Relaxed structures: Pt7Cu5

The amount of Co in Pt7Cu5 was varied, by putting it in place of one Pt atom (site 5 of 5) in cells of 36, 24 and 12 atoms. In each cell the atoms and the lattice relaxed.

Pt7Cu5 (Pmm2), relaxed in PBEsol (our DFT code):
{"group": "Pmm2", "cell": {"a": 2.71, "b": 8.072, "c": 7.476}, "sites": [["Cu", "1d", 0.5, 0.5, 0.7468], ["Cu", "2g", 0, 0.3364, 0.9831], ["Cu", "2h", 0.5, 0.1716, 0.2304], ["Pt", "1a", 0, 0, 0.0011], ["Pt", "1a", 0, 0, 0.4708], ["Pt", "1d", 0.5, 0.5, 0.2182], ["Pt", "2g", 0, 0.3353, 0.4833], ["Pt", "2h", 0.5, 0.1746, 0.7428]]}

Pt7Cu5 (Pmm2), relaxed in MS-PBEl (VASP):
{"group": "Pmm2", "cell": {"a": 2.697, "b": 8.05, "c": 7.498}, "sites": [["Cu", "1d", 0.5, 0.5, 0.7485], ["Cu", "2g", 0, 0.3353, 0.9839], ["Cu", "2h", 0.5, 0.1681, 0.2311], ["Pt", "1a", 0, 0, 0.4737], ["Pt", "1a", 0, 0, 0.9968], ["Pt", "1d", 0.5, 0.5, 0.2195], ["Pt", "2g", 0, 0.3353, 0.4825], ["Pt", "2h", 0.5, 0.1756, 0.7413]]}

Pt7Cu5 (Pmm2), relaxed in HSE06 (our DFT code):
{"group": "Pmm2", "cell": {"a": 2.737, "b": 8.107, "c": 7.528}, "sites": [["Cu", "1d", 0.5, 0.5, 0.7461], ["Cu", "2g", 0, 0.3359, 0.9852], ["Cu", "2h", 0.5, 0.1688, 0.23], ["Pt", "1a", 0, 0, 0.4721], ["Pt", "1a", 0, 0, 0.9949], ["Pt", "1d", 0.5, 0.5, 0.2221], ["Pt", "2g", 0, 0.3347, 0.484], ["Pt", "2h", 0.5, 0.1757, 0.7414]]}

Co substituting for Pt (site 5 of 5) in Pt7Cu5 (Pmm2), 4.76% Co, spin-polarized, relaxed in r2SCAN (our DFT code):
36
Lattice="0 0.0033 -7.5079 0 -8.093 0.0036 -8.1547 0 0" pbc="T T T"
Pt -2.718 -8.068 -7.493
Pt -6.796 -4.053 -5.869
Pt -4.078 -4.043 -5.885
Pt -1.358 -4.043 -5.885
Cu -6.796 -6.712 -5.76
Cu -4.09 -6.703 -5.765
Cu -1.347 -6.703 -5.765
Cu -6.796 -1.372 -5.777
Cu -4.075 -1.376 -5.783
Cu -1.362 -1.376 -5.783
Pt -2.718 -8.085 -3.963
Pt -8.148 -8.082 -3.94
Pt -5.443 -8.082 -3.94
Pt -2.718 -5.377 -3.873
Pt -5.435 -2.708 -3.886
Pt -2.718 -2.709 -3.875
Pt -0.002 -2.708 -3.886
Pt -8.135 -5.383 -3.844
Pt -5.456 -5.383 -3.844
Co -6.796 -6.753 -2.012
Pt -4.111 -6.662 -1.915
Pt -1.326 -6.662 -1.915
Cu -6.796 -4.079 -1.905
Cu -4.09 -4.045 -1.893
Cu -1.347 -4.045 -1.893
Pt -6.796 -1.416 -1.926
Pt -4.079 -1.413 -1.916
Pt -1.357 -1.413 -1.916
Cu -8.113 -5.384 -0.141
Cu -5.478 -5.384 -0.141
Cu -2.718 -5.368 -0.131
Cu -8.142 -2.725 -0.127
Cu -5.449 -2.725 -0.127
Cu -2.718 -2.721 -0.128
Pt -8.137 -8.069 -0.011
Pt -5.454 -8.069 -0.011

Co substituting for Pt (site 5 of 5) in Pt7Cu5 (Pmm2), 4.76% Co, spin-polarized, relaxed in PBEsol (our DFT code):
36
Lattice="0 0.005 -7.4344 0 -8.0694 0.0055 -8.1106 0 0" pbc="T T T"
Pt -2.704 -8.046 -7.412
Pt -6.759 -4.04 -5.807
Pt -4.06 -4.037 -5.821
Pt -1.347 -4.037 -5.821
Cu -6.759 -6.679 -5.703
Cu -4.071 -6.673 -5.708
Cu -1.336 -6.673 -5.708
Cu -6.759 -1.371 -5.72
Cu -4.064 -1.377 -5.724
Cu -1.343 -1.377 -5.724
Pt -8.101 -8.052 -3.898
Pt -5.416 -8.052 -3.898
Pt -2.704 -8.062 -3.93
Pt -8.091 -5.364 -3.797
Pt -5.427 -5.364 -3.797
Pt -2.704 -5.36 -3.828
Pt -5.406 -2.701 -3.842
Pt -2.704 -2.703 -3.839
Pt -0.001 -2.701 -3.842
Co -6.759 -6.743 -1.984
Pt -4.089 -6.657 -1.904
Pt -1.318 -6.657 -1.904
Cu -6.759 -4.064 -1.886
Cu -4.062 -4.033 -1.869
Cu -1.345 -4.033 -1.869
Pt -6.759 -1.389 -1.914
Pt -4.054 -1.402 -1.902
Pt -1.353 -1.402 -1.902
Cu -8.063 -5.376 -0.152
Cu -5.454 -5.376 -0.152
Cu -2.704 -5.362 -0.131
Cu -8.098 -2.712 -0.127
Cu -5.42 -2.712 -0.127
Cu -2.704 -2.71 -0.119
Pt -8.094 -8.043 -0.009
Pt -5.424 -8.043 -0.009

Co substituting for Pt (site 5 of 5) in Pt7Cu5 (Pmm2), 7.14% Co, spin-polarized, relaxed in r2SCAN (our DFT code):
24
Lattice="-5.4306 0 0 2.7153 0.0021 7.4886 0 8.0959 0.0023" pbc="T T T"
Pt -4.073 4.035 1.632
Pt -1.358 4.053 1.618
Cu -4.073 1.385 1.74
Cu -1.358 1.393 1.742
Cu -4.073 6.719 1.722
Cu -1.358 6.718 1.715
Pt -2.719 0.012 3.553
Pt 0.004 0.012 3.553
Pt -2.713 5.386 3.617
Pt -0.002 5.386 3.617
Pt -2.727 2.709 3.66
Pt 0.012 2.709 3.66
Co 1.358 1.34 5.479
Pt -1.358 1.434 5.583
Cu -1.358 4.048 5.604
Cu 1.358 4.018 5.591
Pt -1.358 6.69 5.578
Pt 1.358 6.686 5.575
Cu -2.748 2.714 7.343
Cu 0.032 2.714 7.343
Cu -2.714 5.374 7.361
Cu -0.002 5.374 7.361
Pt 0.013 0.04 7.476
Pt 2.703 0.04 7.476

Co substituting for Pt (site 5 of 5) in Pt7Cu5 (Pmm2), 7.14% Co, spin-polarized, relaxed in PBEsol (our DFT code):
24
Lattice="-5.4016 0 0 2.7008 -0.0034 7.4063 0 8.0739 -0.0038" pbc="T T T"
Pt -4.051 4.017 1.605
Pt -1.35 4.033 1.605
Cu -4.051 1.393 1.714
Cu -1.35 1.397 1.726
Cu -4.051 6.694 1.696
Cu -1.35 6.697 1.702
Pt -2.708 0.016 3.515
Pt 0.007 0.016 3.515
Pt -2.715 2.703 3.626
Pt 0.014 2.703 3.626
Pt -2.701 5.366 3.575
Pt 0 5.366 3.575
Co 1.35 1.319 5.422
Pt -1.35 1.409 5.51
Cu -1.35 4.034 5.548
Cu 1.35 4.007 5.528
Pt -1.35 6.671 5.509
Pt 1.35 6.685 5.5
Cu -2.743 2.689 7.245
Cu 0.042 2.689 7.245
Cu -2.706 5.359 7.278
Cu 0.005 5.359 7.278
Pt 0.013 0.034 7.396
Pt 2.688 0.034 7.396

Co substituting for Pt (site 5 of 5) in Pt7Cu5 (Pmm2), 14.3% Co, spin-polarized, relaxed in r2SCAN (our DFT code):
12
Lattice="-2.7153 0 0 0 -0.0109 -7.3719 0 -8.1266 -0.0118" pbc="T T T"
Pt -1.358 -4.084 -5.789
Cu -1.358 -6.715 -5.652
Cu -1.358 -1.395 -5.701
Pt 0 -8.113 -3.877
Pt 0 -2.733 -3.815
Pt 0 -5.422 -3.706
Co -1.358 -6.8 -1.975
Pt -1.358 -1.4 -1.88
Cu -1.358 -4.095 -1.849
Cu 0 -5.425 -0.187
Cu 0 -2.727 -0.132
Pt 0 -8.03 -0.047

Co substituting for Pt (site 5 of 5) in Pt7Cu5 (Pmm2), 14.3% Co, spin-polarized, relaxed in PBEsol (our DFT code):
12
Lattice="-2.7009 0 0 0 -0.0031 -7.2663 0 -8.1139 -0.003" pbc="T T T"
Pt -1.35 -4.09 -5.702
Cu -1.35 -6.687 -5.567
Cu -1.35 -1.386 -5.609
Pt 0 -8.083 -3.813
Pt 0 -2.728 -3.758
Pt 0 -5.408 -3.633
Co -1.35 -6.804 -1.933
Pt -1.35 -1.378 -1.859
Cu -1.35 -4.071 -1.814
Cu 0 -5.437 -0.212
Cu 0 -2.714 -0.121
Pt 0 -8.024 -0.034

Co substituting for Pt (site 5 of 5) in Pt7Cu5 (Pmm2), 14.3% Co, spin-polarized, relaxed in MS-PBEl (VASP):
12
Lattice="-2.6886 0 0 0 -0.0038 -7.3923 0 -8.0509 -0.0041" pbc="T T T"
Pt -1.344 -4.04 -5.775
Cu -1.344 -6.671 -5.657
Cu -1.344 -1.352 -5.713
Pt 0 -8.044 -3.858
Pt 0 -2.702 -3.825
Pt 0 -5.375 -3.738
Co -1.344 -6.716 -1.972
Cu -1.344 -4.054 -1.878
Pt -1.344 -1.39 -1.892
Cu 0 -5.365 -0.171
Pt 0 -7.969 -0.063
Cu 0 -2.696 -0.112

Co substituting for Pt (site 5 of 5) in Pt7Cu5 (Pmm2), 14.3% Co, spin-polarized, relaxed in HSE06 (our DFT code):
12
Lattice="-2.7314 0 0 0 -0.0069 -7.4068 0 -8.1767 -0.0074" pbc="T T T"
Pt -1.366 -4.077 -5.782
Cu -1.366 -6.766 -5.677
Cu -1.366 -1.398 -5.723
Pt 0 -8.167 -3.894
Pt 0 -2.74 -3.818
Pt 0 -5.453 -3.742
Co -1.366 -6.856 -2
Cu -1.366 -4.116 -1.878
Pt -1.366 -1.415 -1.898
Pt 0 -8.092 -0.074
Cu 0 -5.446 -0.128
Cu 0 -2.743 -0.129
